Relaxed structures: Pt2CuZn

One point defect at a time was put into Pt2CuZn: Pt-on-Cu antisite; Pt vacancy; Zn-on-Pt antisite. The perfect cell has 32 atoms. Its lattice was held, and the atoms relaxed.

A neutral Pt-on-Cu antisite in Pt2CuZn (I4/mmm), 32-atom cell, relaxed in r2SCAN:
{"group": "I4/mmm", "cell": {"a": 7.947, "c": 13.975}, "sites": [["Cu", "2b", 0, 0, 0.5], ["Cu", "4c", 0, 0.5, 0], ["Cu", "8f", 0.25, 0.25, 0.25], ["Pt", "2a", 0, 0, 0], ["Pt", "16n", 0, 0.2496, 0.3753], ["Pt", "16n", 0, 0.253, 0.1284], ["Zn", "4d", 0, 0.5, 0.25], ["Zn", "4e", 0, 0, 0.2511], ["Zn", "8h", 0.2493, 0.2493, 0]]}

A neutral Pt-on-Cu antisite in Pt2CuZn (I4/mmm), 32-atom cell, relaxed in PBEsol:
{"group": "I4/mmm", "cell": {"a": 7.902, "c": 13.926}, "sites": [["Cu", "2b", 0, 0, 0.5], ["Cu", "4c", 0, 0.5, 0], ["Cu", "8f", 0.25, 0.25, 0.25], ["Pt", "2a", 0, 0, 0], ["Pt", "16n", 0, 0.2497, 0.3752], ["Pt", "16n", 0, 0.2528, 0.1281], ["Zn", "4d", 0, 0.5, 0.25], ["Zn", "4e", 0, 0, 0.251], ["Zn", "8h", 0.2496, 0.2496, 0]]}

A neutral Pt vacancy in Pt2CuZn (I4/mmm), 32-atom cell, relaxed in r2SCAN:
{"group": "I-4m2", "cell": {"a": 7.947, "c": 13.975}, "sites": [["Cu", "8i", 0, 0.2489, 0.3749], ["Cu", "8i", 0, 0.2559, 0.872], ["Pt", "2a", 0, 0, 0], ["Pt", "2b", 0, 0, 0.5], ["Pt", "2c", 0, 0.5, 0.25], ["Pt", "4e", 0, 0, 0.2499], ["Pt", "4f", 0, 0.5, 0.5015], ["Pt", "8g", 0.2499, 0.2499, 0], ["Pt", "8h", 0.2477, 0.2523, 0.75], ["Zn", "8i", 0, 0.2485, 0.125], ["Zn", "8i", 0, 0.2564, 0.6284]]}

A neutral Pt vacancy in Pt2CuZn (I4/mmm), 32-atom cell, relaxed in PBEsol:
{"group": "I-4m2", "cell": {"a": 7.902, "c": 13.926}, "sites": [["Cu", "8i", 0, 0.2486, 0.3749], ["Cu", "8i", 0, 0.2559, 0.8721], ["Pt", "2a", 0, 0, 0], ["Pt", "2b", 0, 0, 0.5], ["Pt", "2c", 0, 0.5, 0.25], ["Pt", "4e", 0, 0, 0.25], ["Pt", "4f", 0, 0.5, 0.5007], ["Pt", "8g", 0.2499, 0.2499, 0.5], ["Pt", "8h", 0.2483, 0.2517, 0.75], ["Zn", "8i", 0, 0.2484, 0.1249], ["Zn", "8i", 0, 0.2574, 0.6285]]}

A neutral Zn-on-Pt antisite in Pt2CuZn (I4/mmm), 32-atom cell, relaxed in r2SCAN:
{"group": "I-4m2", "cell": {"a": 7.947, "c": 13.975}, "sites": [["Cu", "8i", 0, 0.2507, 0.3739], ["Cu", "8i", 0, 0.2526, 0.8756], ["Pt", "2a", 0, 0, 0], ["Pt", "2b", 0, 0, 0.5], ["Pt", "2c", 0, 0.5, 0.25], ["Pt", "4e", 0, 0, 0.2489], ["Pt", "4f", 0, 0.5, 0.5004], ["Pt", "8g", 0.2493, 0.2493, 0], ["Pt", "8h", 0.2427, 0.2573, 0.75], ["Zn", "2d", 0, 0.5, 0.75], ["Zn", "8i", 0, 0.2457, 0.623], ["Zn", "8i", 0, 0.2498, 0.126]]}

A neutral Zn-on-Pt antisite in Pt2CuZn (I4/mmm), 32-atom cell, relaxed in PBEsol:
{"group": "I-4m2", "cell": {"a": 7.902, "c": 13.926}, "sites": [["Cu", "8i", 0, 0.2473, 0.6255], ["Cu", "8i", 0, 0.2497, 0.124], ["Pt", "2a", 0, 0, 0], ["Pt", "2c", 0, 0.5, 0.25], ["Pt", "2d", 0, 0.5, 0.75], ["Pt", "4e", 0, 0, 0.25], ["Pt", "4f", 0, 0.5, 0.501], ["Pt", "8g", 0.2436, 0.2436, 0.5], ["Pt", "8h", 0.2494, 0.2506, 0.75], ["Zn", "2b", 0, 0, 0.5], ["Zn", "8i", 0, 0.2503, 0.8759], ["Zn", "8i", 0, 0.2535, 0.3733]]}
